Computed properties of AuB3As3 (Pm)

This crystal was built from AgB3P3 (Pm; itself made from LiC6 by substitution) by replacing Ag by Au, then replacing P by As.

Structure relaxed by PBE in the program VASP. Relaxed separately: the machine-learned potential PET-MAD-S 1.6.

Computing times, on virtual CPUs of a shared server
Method | k-points | One run
PBE (VASP) | 7×9×8 | 2.7 min on 1 CPU
SCAN (VASP) | 7×9×8 | 5.6 min on 2 CPUs
PET-MAD-S 1.6 | n/a | under 1 s on 1 CPU
One run is the wall time to compute the 7-atom cell from scratch, at fixed geometry with those k-points, plus any analysis of its bands, orbitals and charges, which differs between methods.

A machine-learned potential finds that this structure, once disturbed, distorts and gains at least 136 meV per atom. The density of states is a broadened average over interpolated bands, and can be 20% or more from the value at the Fermi level itself.

The crystal is monoclinic (Pm). Its primitive cell in fractional coordinates:
a, b, c = 6.048, 4.142, 5.995 Å; α, β, γ = 90°, 119.57°, 90°
B 0.0231 0.5 0.6066
B 0.7204 0.5 0.005
B 0.9872 0.5 0.313
As 0.3274 0.5 0.3075
As 0.7334 0.5 0.6721
As 0.352 0.5 0.9287
Au 0.8565 0 0.1671

Formation energy (eV/atom): PBE gives 0.399, PET-MAD-S 1.6 gives 0.371
Volume per atom (Å³): PBE gives 18.66, PET-MAD-S 1.6 gives 18.44
Density of states at E_F (states/eV per atom): PBE gives 0.23

It has no band gap in PBE.

At 0 K, PET-MAD-S 1.6 finds it unstable, with imaginary vibration at the zone centre (down to 100i cm⁻¹). In PBE it is unstable against its elements.